Relaxed structures: Ta3Mo2WB6

In Ta3Mo2WB6, every Ta atom was replaced by Ti, Cr or Nb. Each began in the structure of Ta3Mo2WB6, and the atoms and the lattice relaxed within its symmetry.

Ta3Mo2WB6 (C2), relaxed in HISS (our DFT code):
{"group": "C2", "cell": {"a": 6.998, "b": 8.477, "c": 4.468, "beta": 106.81}, "sites": [["B", "2a", 0, 0.2477, 0], ["B", "2b", 0, 0.6254, 0.5], ["B", "4c", 0.1667, 0.7466, 0.3335], ["B", "4c", 0.1671, 0.1262, 0.8332], ["Mo", "4c", 0.1663, 0.0431, 0.333], ["Ta", "2b", 0, 0.3333, 0.5], ["Ta", "4c", 0.1664, 0.8337, 0.8331], ["W", "2a", 0, 0.5426, 0]]}

Ti3Mo2WB6 (C2), relaxed in PBEsol (our DFT code):
{"group": "C2", "cell": {"a": 6.884, "b": 8.373, "c": 4.395, "beta": 106.93}, "sites": [["B", "2a", 0, 0.2478, 0], ["B", "2b", 0, 0.6268, 0.5], ["B", "4c", 0.1665, 0.7468, 0.3331], ["B", "4c", 0.1669, 0.1273, 0.8335], ["Mo", "4c", 0.1666, 0.0411, 0.333], ["Ti", "2b", 0, 0.3339, 0.5], ["Ti", "4c", 0.1664, 0.8342, 0.8332], ["W", "2a", 0, 0.5408, 0]]}

Ti3Mo2WB6 (C2), relaxed in MS0 (VASP):
{"group": "C2", "cell": {"a": 6.898, "b": 8.414, "c": 4.412, "beta": 106.56}, "sites": [["B", "2a", 0, 0.2465, 0], ["B", "2b", 0, 0.6278, 0.5], ["B", "4c", 0.1663, 0.7451, 0.3329], ["B", "4c", 0.1671, 0.1284, 0.8337], ["Mo", "4c", 0.1668, 0.0404, 0.3329], ["Ti", "2b", 0, 0.335, 0.5], ["Ti", "4c", 0.1663, 0.8353, 0.8329], ["W", "2a", 0, 0.5403, 0]]}

Ti3Mo2WB6 (C2), relaxed in HSE06 (our DFT code):
{"group": "C2", "cell": {"a": 6.892, "b": 8.382, "c": 4.398, "beta": 106.98}, "sites": [["B", "2a", 0, 0.2478, 0], ["B", "2b", 0, 0.6267, 0.5], ["B", "4c", 0.1665, 0.7467, 0.3332], ["B", "4c", 0.1668, 0.1271, 0.8333], ["Mo", "4c", 0.1667, 0.0413, 0.333], ["Ti", "2b", 0, 0.3339, 0.5], ["Ti", "4c", 0.1663, 0.8343, 0.8332], ["W", "2a", 0, 0.541, 0]]}

Ti3Mo2WB6 (C2), relaxed in HISS (our DFT code):
{"group": "C2", "cell": {"a": 6.868, "b": 8.353, "c": 4.382, "beta": 107.0}, "sites": [["B", "2a", 0, 0.2479, 0], ["B", "2b", 0, 0.6267, 0.5], ["B", "4c", 0.1665, 0.7467, 0.3332], ["B", "4c", 0.1668, 0.127, 0.8333], ["Mo", "4c", 0.1668, 0.0413, 0.333], ["Ti", "2b", 0, 0.3339, 0.5], ["Ti", "4c", 0.1662, 0.8342, 0.8332], ["W", "2a", 0, 0.541, 0]]}

Cr3Mo2WB6 (C2), relaxed in PBEsol (our DFT code):
{"group": "C2", "cell": {"a": 6.703, "b": 8.146, "c": 4.259, "beta": 107.65}, "sites": [["B", "2a", 0, 0.2527, 0], ["B", "2b", 0, 0.6296, 0.5], ["B", "4c", 0.1667, 0.1296, 0.8331], ["B", "4c", 0.1668, 0.753, 0.3338], ["Cr", "2b", 0, 0.3285, 0.5], ["Cr", "4c", 0.1673, 0.8279, 0.8343], ["Mo", "4c", 0.1662, 0.039, 0.3335], ["W", "2a", 0, 0.5379, 0]]}

Cr3Mo2WB6 (C2), relaxed in MS0 (VASP):
{"group": "C2", "cell": {"a": 6.702, "b": 8.163, "c": 4.265, "beta": 107.45}, "sites": [["B", "2a", 0, 0.2513, 0], ["B", "2b", 0, 0.6317, 0.5], ["B", "4c", 0.1669, 0.7514, 0.3341], ["B", "4c", 0.1669, 0.1319, 0.8333], ["Cr", "2b", 0, 0.3301, 0.5], ["Cr", "4c", 0.1675, 0.829, 0.8348], ["Mo", "4c", 0.1661, 0.0372, 0.3336], ["W", "2a", 0, 0.5359, 0]]}

Cr3Mo2WB6 (C2), relaxed in HSE06 (our DFT code):
{"group": "C2", "cell": {"a": 6.697, "b": 8.136, "c": 4.252, "beta": 107.85}, "sites": [["B", "2a", 0, 0.2524, 0], ["B", "2b", 0, 0.6303, 0.5], ["B", "4c", 0.1668, 0.1304, 0.8333], ["B", "4c", 0.1673, 0.7534, 0.3348], ["Cr", "2b", 0, 0.3293, 0.5], ["Cr", "4c", 0.1675, 0.8275, 0.8353], ["Mo", "4c", 0.1656, 0.0384, 0.3341], ["W", "2a", 0, 0.5364, 0]]}

Cr3Mo2WB6 (C2), relaxed in HISS (our DFT code):
{"group": "C2", "cell": {"a": 6.679, "b": 8.097, "c": 4.238, "beta": 107.93}, "sites": [["B", "2a", 0, 0.2524, 0], ["B", "2b", 0, 0.6305, 0.5], ["B", "4c", 0.1668, 0.1307, 0.8333], ["B", "4c", 0.1678, 0.7536, 0.3357], ["Cr", "2b", 0, 0.3295, 0.5], ["Cr", "4c", 0.1675, 0.8273, 0.8357], ["Mo", "4c", 0.1654, 0.0382, 0.3343], ["W", "2a", 0, 0.5359, 0]]}

Nb3Mo2WB6 (C2), relaxed in PBEsol (our DFT code):
{"group": "C2", "cell": {"a": 6.994, "b": 8.557, "c": 4.467, "beta": 106.71}, "sites": [["B", "2a", 0, 0.246, 0], ["B", "2b", 0, 0.626, 0.5], ["B", "4c", 0.1667, 0.745, 0.3334], ["B", "4c", 0.1672, 0.127, 0.8336], ["Mo", "4c", 0.1662, 0.0436, 0.3334], ["Nb", "2b", 0, 0.3338, 0.5], ["Nb", "4c", 0.1664, 0.834, 0.8333], ["W", "2a", 0, 0.543, 0]]}

Nb3Mo2WB6 (C2), relaxed in MS0 (VASP):
{"group": "C2", "cell": {"a": 7.003, "b": 8.561, "c": 4.482, "beta": 106.37}, "sites": [["B", "2a", 0, 0.245, 0], ["B", "2b", 0, 0.6273, 0.5], ["B", "4c", 0.1666, 0.744, 0.3334], ["B", "4c", 0.1673, 0.1283, 0.8336], ["Mo", "4c", 0.1663, 0.0429, 0.333], ["Nb", "2b", 0, 0.3342, 0.5], ["Nb", "4c", 0.1665, 0.8343, 0.8332], ["W", "2a", 0, 0.5426, 0]]}

Nb3Mo2WB6 (C2), relaxed in HSE06 (our DFT code):
{"group": "C2", "cell": {"a": 7.013, "b": 8.534, "c": 4.477, "beta": 106.79}, "sites": [["B", "2a", 0, 0.2465, 0], ["B", "2b", 0, 0.6257, 0.5], ["B", "4c", 0.1667, 0.7455, 0.3335], ["B", "4c", 0.1671, 0.1266, 0.8334], ["Mo", "4c", 0.1662, 0.0438, 0.3331], ["Nb", "2b", 0, 0.3335, 0.5], ["Nb", "4c", 0.1664, 0.8338, 0.8333], ["W", "2a", 0, 0.5431, 0]]}

Nb3Mo2WB6 (C2), relaxed in HISS (our DFT code):
{"group": "C2", "cell": {"a": 7.0, "b": 8.497, "c": 4.468, "beta": 106.87}, "sites": [["B", "2a", 0, 0.2467, 0], ["B", "2b", 0, 0.6255, 0.5], ["B", "4c", 0.1667, 0.7456, 0.3335], ["B", "4c", 0.1671, 0.1263, 0.8333], ["Mo", "4c", 0.1663, 0.0439, 0.333], ["Nb", "2b", 0, 0.3334, 0.5], ["Nb", "4c", 0.1664, 0.8338, 0.8332], ["W", "2a", 0, 0.5433, 0]]}

Cr3Mo2WB6 (C2), held on the lattice of Ta3Mo2WB6, relaxed in r2SCAN (our DFT code):
{"group": "C2", "cell": {"a": 7.022, "b": 8.552, "c": 4.486, "beta": 106.65}, "sites": [["B", "2a", 0, 0.2517, 0], ["B", "2b", 0, 0.6302, 0.5], ["B", "4c", 0.1666, 0.7506, 0.3337], ["B", "4c", 0.1672, 0.1311, 0.8335], ["Cr", "2b", 0, 0.3266, 0.5], ["Cr", "4c", 0.1682, 0.8247, 0.8355], ["Mo", "4c", 0.1659, 0.0428, 0.3339], ["W", "2a", 0, 0.5412, 0]]}

Cr3Mo2WB6 (C2), held on the lattice of Ta3Mo2WB6, relaxed in PBEsol (our DFT code):
{"group": "C2", "cell": {"a": 6.994, "b": 8.523, "c": 4.468, "beta": 106.67}, "sites": [["B", "2a", 0, 0.2519, 0], ["B", "2b", 0, 0.6302, 0.5], ["B", "4c", 0.1666, 0.751, 0.3336], ["B", "4c", 0.167, 0.1308, 0.8334], ["Cr", "2b", 0, 0.3259, 0.5], ["Cr", "4c", 0.1681, 0.8246, 0.8349], ["Mo", "4c", 0.1661, 0.0429, 0.3337], ["W", "2a", 0, 0.5414, 0]]}

Cr3Mo2WB6 (C2), held on the lattice of Ta3Mo2WB6, relaxed in MS0 (VASP):
{"group": "C2", "cell": {"a": 6.988, "b": 8.518, "c": 4.474, "beta": 106.32}, "sites": [["B", "2a", 0, 0.25, 0], ["B", "2b", 0, 0.6328, 0.5], ["B", "4c", 0.1667, 0.7491, 0.3342], ["B", "4c", 0.1672, 0.1335, 0.8335], ["Cr", "2b", 0, 0.329, 0.5], ["Cr", "4c", 0.1685, 0.8265, 0.8366], ["Mo", "4c", 0.1659, 0.0399, 0.3338], ["W", "2a", 0, 0.538, 0]]}

Cr3Mo2WB6 (C2), held on the lattice of Ta3Mo2WB6, relaxed in HSE06 (our DFT code):
{"group": "C2", "cell": {"a": 7.014, "b": 8.515, "c": 4.479, "beta": 106.74}, "sites": [["B", "2a", 0, 0.2516, 0], ["B", "2b", 0, 0.6303, 0.5], ["B", "4c", 0.1673, 0.1315, 0.8338], ["B", "4c", 0.1673, 0.7515, 0.335], ["Cr", "2b", 0, 0.3284, 0.5], ["Cr", "4c", 0.1683, 0.8241, 0.8375], ["Mo", "4c", 0.1646, 0.0423, 0.3354], ["W", "2a", 0, 0.5389, 0]]}

Cr3Mo2WB6 (C2), held on the lattice of Ta3Mo2WB6, relaxed in HISS (our DFT code):
{"group": "C2", "cell": {"a": 6.999, "b": 8.477, "c": 4.468, "beta": 106.81}, "sites": [["B", "2a", 0, 0.2521, 0], ["B", "2b", 0, 0.6299, 0.5], ["B", "4c", 0.1673, 0.1315, 0.8335], ["B", "4c", 0.1683, 0.7522, 0.3364], ["Cr", "2b", 0, 0.3286, 0.5], ["Cr", "4c", 0.1692, 0.8244, 0.838], ["Mo", "4c", 0.1649, 0.0414, 0.3346], ["W", "2a", 0, 0.5383, 0]]}
